Relaxed structures: Pb6S5Se

Films of Pb6S5Se with (100) faces were cut to different thicknesses. Each has the bulk's composition, and bare surfaces. Indices refer to the conventional cell of the ordered crystal (C2/m). On the cubic axes of the simpler crystal in which S and Se aren't told apart, (100) is of the type {110}. The in-plane lattice was held at the bulk's, and all atoms relaxed.

Pb6S5Se (C2/m), relaxed in PBEsol (Quantum ESPRESSO):
{"group": "C2/m", "cell": {"a": 13.275, "b": 5.936, "c": 8.399, "beta": 108.44}, "sites": [["Pb", "2b", 0, 0.5, 0], ["Pb", "2d", 0, 0.5, 0.5], ["Pb", "4i", 0.1691, 0, 0.3392], ["Pb", "4i", 0.1703, 0, 0.8308], ["S", "2c", 0, 0, 0.5], ["S", "4i", 0.1646, 0.5, 0.3331], ["S", "4i", 0.1671, 0.5, 0.8327], ["Se", "2a", 0, 0, 0]]}

The (100) surface of Pb6S5Se (C2/m), 6.3 Å film, relaxed in PBEsol (Quantum ESPRESSO):
12
Lattice="8.3991 0 0 0 5.9364 0 0 0 17.2907" pbc="T T F"
Pb 4.276 2.968 6.639
Pb 8.322 2.968 6.639
S 0.042 0 6.692
S 4.157 0 6.692
Pb 2.099 0 8.645
Pb 6.299 0 8.645
Se 2.099 2.968 8.645
S 6.299 2.968 8.645
S 0.042 0 10.599
S 4.157 0 10.599
Pb 4.276 2.968 10.652
Pb 8.322 2.968 10.652

The (100) surface of Pb6S5Se (C2/m), 12.6 Å film, relaxed in PBEsol (Quantum ESPRESSO):
24
Lattice="8.3991 0 0 0 5.9364 0 0 0 23.5872" pbc="T T F"
Pb 4.282 2.968 6.519
Pb 8.314 2.968 6.517
S 4.216 0 6.68
S 8.382 0 6.685
Se 2.097 2.968 8.333
S 6.3 2.968 8.357
Pb 2.1 0 8.458
Pb 6.297 0 8.478
Pb 4.21 2.968 10.831
Pb 8.388 2.968 10.829
S 0.003 0 10.921
S 4.196 0 10.946
S 2.102 2.968 12.641
S 6.295 2.968 12.667
Pb 2.089 0 12.756
Pb 6.31 0 12.758
Pb 0.001 2.968 15.109
Pb 4.198 2.968 15.13
S 8.398 0 15.23
Se 4.201 0 15.254
S 2.083 2.968 16.908
S 6.315 2.968 16.902
Pb 2.016 0 17.068
Pb 6.383 0 17.07

The (100) surface of Pb6S5Se (C2/m), 18.9 Å film, relaxed in PBEsol (Quantum ESPRESSO):
36
Lattice="8.3991 0 0 0 5.9364 0 0 0 29.8838" pbc="T T F"
Pb 4.286 2.968 6.61
Pb 8.312 2.968 6.616
S 4.215 0 6.667
S 8.381 0 6.681
Pb 2.106 0 8.483
Pb 6.291 0 8.514
Se 2.102 2.968 8.469
S 6.296 2.968 8.499
S 0.003 0 10.791
S 4.196 0 10.836
Pb 4.211 2.968 10.845
Pb 8.384 2.968 10.826
Pb 2.064 0 12.772
Pb 6.335 0 12.779
S 2.091 2.968 12.799
S 6.306 2.968 12.821
S -0.001 0 14.942
Se 4.199 0 14.942
Pb -0.001 2.968 14.942
Pb 4.199 2.968 14.942
Pb 2.062 0 17.105
Pb 6.334 0 17.112
S 2.092 2.968 17.062
S 6.306 2.968 17.085
S 4.202 0 19.048
Pb 4.186 2.968 19.039
S 8.395 0 19.092
Pb 0.013 2.968 19.058
Pb 2.107 0 21.369
Pb 6.292 0 21.401
S 2.102 2.968 21.385
Se 6.295 2.968 21.414
S 0.016 0 23.202
S 4.183 0 23.217
Pb 0.086 2.968 23.267
Pb 4.112 2.968 23.274
